Relaxed structures: Mg3Rh4Ga

In Mg3Rh4Ga, every Rh atom was replaced by Co, Pt or Au. Each began in the structure of Mg3Rh4Ga, and the atoms and the lattice relaxed within its symmetry.

Mg3Rh4Ga (P4/mmm), relaxed in PBEsol (our DFT code):
{"group": "P4/mmm", "cell": {"a": 3.047, "c": 12.306}, "sites": [["Ga", "1b", 0, 0, 0.5], ["Mg", "1a", 0, 0, 0], ["Mg", "2g", 0, 0, 0.2528], ["Rh", "2h", 0.5, 0.5, 0.1269], ["Rh", "2h", 0.5, 0.5, 0.3851]]}

Mg3Rh4Ga (P4/mmm), relaxed in r2SCAN (our DFT code):
{"group": "P4/mmm", "cell": {"a": 3.057, "c": 12.32}, "sites": [["Ga", "1b", 0, 0, 0.5], ["Mg", "1a", 0, 0, 0], ["Mg", "2g", 0, 0, 0.2526], ["Rh", "2h", 0.5, 0.5, 0.1268], ["Rh", "2h", 0.5, 0.5, 0.3847]]}

Mg3Rh4Ga (P4/mmm), relaxed in rMS-RPBEl (VASP):
{"group": "P4/mmm", "cell": {"a": 3.071, "c": 12.413}, "sites": [["Ga", "1b", 0, 0, 0.5], ["Mg", "1a", 0, 0, 0], ["Mg", "2g", 0, 0, 0.2532], ["Rh", "2h", 0.5, 0.5, 0.1271], ["Rh", "2h", 0.5, 0.5, 0.3857]]}

Mg3Rh4Ga (P4/mmm), relaxed in HSE06 (our DFT code):
{"group": "P4/mmm", "cell": {"a": 3.053, "c": 12.296}, "sites": [["Ga", "1b", 0, 0, 0.5], ["Mg", "1a", 0, 0, 0], ["Mg", "2g", 0, 0, 0.2528], ["Rh", "2h", 0.5, 0.5, 0.1267], ["Rh", "2h", 0.5, 0.5, 0.3846]]}

Mg3Co4Ga (P4/mmm), spin-polarized, unstable to distortion according to a learned potential, relaxed in r2SCAN (our DFT code) (doubtful):
{"group": "P4/mmm", "cell": {"a": 2.869, "c": 13.143}, "sites": [["Co", "2h", 0.5, 0.5, 0.1369], ["Co", "2h", 0.5, 0.5, 0.3975], ["Ga", "1b", 0, 0, 0.5], ["Mg", "1a", 0, 0, 0], ["Mg", "2g", 0, 0, 0.2726]]}

Mg3Co4Ga (P4/mmm), spin-polarized, unstable to distortion according to a learned potential, relaxed in rMS-RPBEl (VASP) (doubtful):
{"group": "P4/mmm", "cell": {"a": 2.886, "c": 13.253}, "sites": [["Co", "2h", 0.5, 0.5, 0.1372], ["Co", "2h", 0.5, 0.5, 0.3986], ["Ga", "1b", 0, 0, 0.5], ["Mg", "1a", 0, 0, 0], ["Mg", "2g", 0, 0, 0.2726]]}

Mg3Pt4Ga (P4/mmm), relaxed in r2SCAN (our DFT code):
{"group": "P4/mmm", "cell": {"a": 2.95, "c": 14.076}, "sites": [["Ga", "1b", 0, 0, 0.5], ["Mg", "1a", 0, 0, 0], ["Mg", "2g", 0, 0, 0.2508], ["Pt", "2h", 0.5, 0.5, 0.1257], ["Pt", "2h", 0.5, 0.5, 0.3859]]}

Mg3Pt4Ga (P4/mmm), relaxed in rMS-RPBEl (VASP):
{"group": "P4/mmm", "cell": {"a": 2.938, "c": 14.268}, "sites": [["Ga", "1b", 0, 0, 0.5], ["Mg", "1a", 0, 0, 0], ["Mg", "2g", 0, 0, 0.2516], ["Pt", "2h", 0.5, 0.5, 0.126], ["Pt", "2h", 0.5, 0.5, 0.387]]}

Mg3Au4Ga (P4/mmm), relaxed in r2SCAN (our DFT code):
{"group": "P4/mmm", "cell": {"a": 3.305, "c": 12.748}, "sites": [["Au", "2h", 0.5, 0.5, 0.1265], ["Au", "2h", 0.5, 0.5, 0.3764], ["Ga", "1b", 0, 0, 0.5], ["Mg", "1a", 0, 0, 0], ["Mg", "2g", 0, 0, 0.2523]]}

Mg3Au4Ga (P4/mmm), relaxed in rMS-RPBEl (VASP):
{"group": "P4/mmm", "cell": {"a": 3.308, "c": 12.763}, "sites": [["Au", "2h", 0.5, 0.5, 0.1272], ["Au", "2h", 0.5, 0.5, 0.379], ["Ga", "1b", 0, 0, 0.5], ["Mg", "1a", 0, 0, 0], ["Mg", "2g", 0, 0, 0.2532]]}

Mg3Au4Ga (P4/mmm), relaxed in HSE06 (our DFT code):
{"group": "P4/mmm", "cell": {"a": 3.292, "c": 12.996}, "sites": [["Au", "2h", 0.5, 0.5, 0.1262], ["Au", "2h", 0.5, 0.5, 0.3761], ["Ga", "1b", 0, 0, 0.5], ["Mg", "1a", 0, 0, 0], ["Mg", "2g", 0, 0, 0.2521]]}

Mg3Co4Ga (P4/mmm), held on the lattice of Mg3Rh4Ga, spin-polarized, relaxed in PBEsol (our DFT code):
{"group": "P4/mmm", "cell": {"a": 3.047, "c": 12.306}, "sites": [["Co", "2h", 0.5, 0.5, 0.1295], ["Co", "2h", 0.5, 0.5, 0.3957], ["Ga", "1b", 0, 0, 0.5], ["Mg", "1a", 0, 0, 0], ["Mg", "2g", 0, 0, 0.2609]]}

Mg3Co4Ga (P4/mmm), held on the lattice of Mg3Rh4Ga, spin-polarized, relaxed in r2SCAN (our DFT code) (doubtful):
{"group": "P4/mmm", "cell": {"a": 3.057, "c": 12.32}, "sites": [["Co", "2h", 0.5, 0.5, 0.1337], ["Co", "2h", 0.5, 0.5, 0.4034], ["Ga", "1b", 0, 0, 0.5], ["Mg", "1a", 0, 0, 0], ["Mg", "2g", 0, 0, 0.2659]]}
